Relaxed structures: Ta3NbC4

Biaxial strain was applied to Ta3NbC4 in the (0001) plane. Positive strain is tensile. Indices refer to the conventional cell of the ordered crystal (R-3m). On the cubic axes of the simpler crystal in which Nb and Ta aren't told apart, (0001) is of the type {111}. The atoms and the rest of the lattice relaxed, so that the only stress is the imposed one.

Ta3NbC4 (R-3m), -1.5% biaxial strain in the (0001) plane, relaxed in LDA (VASP):
{"group": "R-3m", "cell": {"a": 3.082, "c": 31.046}, "sites": [["C", "6c", 0, 0, 0.1246], ["C", "6c", 0, 0, 0.375], ["Nb", "3b", 0, 0, 0.5], ["Ta", "3a", 0, 0, 0], ["Ta", "6c", 0, 0, 0.2499]]}

Ta3NbC4 (R-3m), +1.5% biaxial strain in the (0001) plane, relaxed in LDA (VASP):
{"group": "R-3m", "cell": {"a": 3.176, "c": 30.327}, "sites": [["C", "6c", 0, 0, 0.1245], ["C", "6c", 0, 0, 0.375], ["Nb", "3b", 0, 0, 0.5], ["Ta", "3a", 0, 0, 0], ["Ta", "6c", 0, 0, 0.2499]]}

Ta3NbC4 (R-3m), +3% biaxial strain in the (0001) plane, relaxed in LDA (VASP):
{"group": "R-3m", "cell": {"a": 3.223, "c": 29.983}, "sites": [["C", "6c", 0, 0, 0.1245], ["C", "6c", 0, 0, 0.375], ["Nb", "3b", 0, 0, 0.5], ["Ta", "3a", 0, 0, 0], ["Ta", "6c", 0, 0, 0.2498]]}

Ta3NbC4 (R-3m), +3% biaxial strain in the (0001) plane, other dimensions held, relaxed in LDA (VASP):
{"group": "R-3m", "cell": {"a": 3.223, "c": 30.685}, "sites": [["C", "6c", 0, 0, 0.1244], ["C", "6c", 0, 0, 0.375], ["Nb", "3b", 0, 0, 0.5], ["Ta", "3a", 0, 0, 0], ["Ta", "6c", 0, 0, 0.2499]]}
